Relaxed structures: FeGe2

The crystal structure of FeGe2 was changed from I4/mcm to AlB2 type or P42/mnm. The composition was held, and the atoms and the lattice relaxed within each structure's symmetry.

FeGe2 (I4/mcm), spin-polarized, relaxed in LDA (VASP):
{"group": "I4/mcm", "cell": {"a": 5.739, "c": 4.867}, "sites": [["Fe", "4a", 0, 0, 0.25], ["Ge", "8h", 0.1575, 0.3425, 0.5]]}

FeGe2 (I4/mcm), spin-polarized, relaxed in rSCAN (VASP):
{"group": "I4/mcm", "cell": {"a": 5.916, "c": 4.903}, "sites": [["Fe", "4a", 0, 0, 0.25], ["Ge", "8h", 0.155, 0.345, 0.5]]}

FeGe2 (I4/mcm), spin-polarized, relaxed in SCAN+rVV10 (VASP):
{"group": "I4/mcm", "cell": {"a": 5.848, "c": 4.849}, "sites": [["Fe", "4a", 0, 0, 0.25], ["Ge", "8h", 0.1554, 0.3446, 0.5]]}

FeGe2 (P42/mnm), relaxed in LDA (VASP):
{"group": "P4_2/mnm", "cell": {"a": 5.735, "c": 2.891}, "sites": [["Fe", "2a", 0, 0, 0], ["Ge", "4f", 0.2201, 0.7799, 0.5]]}

FeGe2 (P42/mnm), relaxed in rSCAN (VASP):
{"group": "P4_2/mnm", "cell": {"a": 5.79, "c": 2.922}, "sites": [["Fe", "2a", 0, 0, 0], ["Ge", "4f", 0.2196, 0.7804, 0.5]]}

FeGe2 (P42/mnm), relaxed in SCAN+rVV10 (VASP):
{"group": "P4_2/mnm", "cell": {"a": 5.755, "c": 2.897}, "sites": [["Fe", "2a", 0, 0, 0], ["Ge", "4f", 0.2197, 0.7803, 0.5]]}
